Monoclinic Li2FeF5 from first principles

The starting structure is Materials Project mp-776635.

VASP relaxed the atoms and the lattice in PBE+U, with PBE PAW potentials (Li_sv, F, Fe_pv), a 520 eV cutoff, Gaussian smearing of 0.05 eV, U = 5.3 eV on Fe d and 5×5×4 k-points along the computed cell's own vectors. r2SCAN was run once at that geometry, with no U, from the same starting spins. The spins are collinear and spin–orbit coupling is left out, so no moment has an orbital part. An atom's moment is the part within a sphere round it, so the atoms' moments needn't add up to the cell's. In a test, such moments on V to Ni lay typically 0.2 to 0.4 μB from measured ordered moments. In a test, a search of spin orders like the one below ended with antiparallel spins for three in four known antiferromagnets, and with parallel ones for seven in eight ferromagnets.

Computing times, on virtual CPUs of a shared Intel Xeon server
Method | k-points | Work | Runs | Total CPU time
PBE+U (VASP) | 5×5×4 | 1 cell of 16 atoms, relaxed | 5 | 70 min
r2SCAN (VASP) | 5×5×4 | 1 cell of 16 atoms, fixed geometry | 1 | 61 min
A total includes any relaxation, mostly from another method's geometry, and further runs for band edges, spin states, other properties or references, whose cells and meshes can differ.

The PBE+U formation energy is against the pure elements, each relaxed by the same method but with no U on Fe. It includes the fitted corrections of Wang et al. (2021) that the Materials Project uses: −0.462 eV for each F and −2.256 eV for each Fe. In a test on known compounds, such values lay typically 0.05 eV per atom from measured enthalpies, and over 0.18 in one case of ten. It doesn't show whether the crystal is stable against other compounds.

The crystal is monoclinic (C2/c). Its 16-atom cell in POSCAR format:
Li2FeF5
1.0
5.1021 -2.5688 0.0094
5.1021 2.5688 0.0094
-2.7043 0 6.7169
Li F Fe
4 10 2
Direct
0.3384 0.3833 0.266
0.3833 0.3384 0.766
0.6167 0.6616 0.234
0.6616 0.6167 0.734
0.2418 0.5959 0.0477
0.5959 0.2418 0.5477
0.9612 0.6714 0.3525
0.3286 0.0388 0.1475
0.6714 0.9612 0.8525
0.0388 0.3286 0.6475
0.4041 0.7582 0.4523
0.8264 0.1736 0.25
0.7582 0.4041 0.9523
0.1736 0.8264 0.75
0 0 0.5
0 0 0

Spin moments in μB, in the same order of atoms:
PBE+U: 0.00 0.00 0.00 0.00 −0.09 0.09 0.09 −0.09 −0.09 0.09 0.09 0.00 −0.09 0.00 4.42 −4.42
r2SCAN: 0.00 0.00 0.00 0.00 −0.11 0.11 0.11 −0.11 −0.11 0.11 0.11 0.00 −0.11 0.00 4.28 −4.28

Net spin moment of the 16-atom cell: PBE+U gives 0.00 μB, r2SCAN gives 0.00 μB
Formation energy: PBE+U gives −2.945 eV/atom
Volume: PBE+U gives 11.01 Å³ per atom

In PBE+U the state given has antiparallel spins that cancel, and a gap at the computed k-points. Its spins started with sizes of 5 μB on Fe. The crystal was first relaxed from a start with parallel spins, and one other pattern of signs was then tried at that geometry. That lay 16 meV per atom of Fe below the first state, so it was relaxed in its turn and is the one given. The first had parallel spins, with a net moment of 10.00 μB for this cell. An order that wasn't tried may lie lower. The relaxation kept the symmetry of the atoms and their starting spins. Any distortions of under 0.02 Å were then averaged out.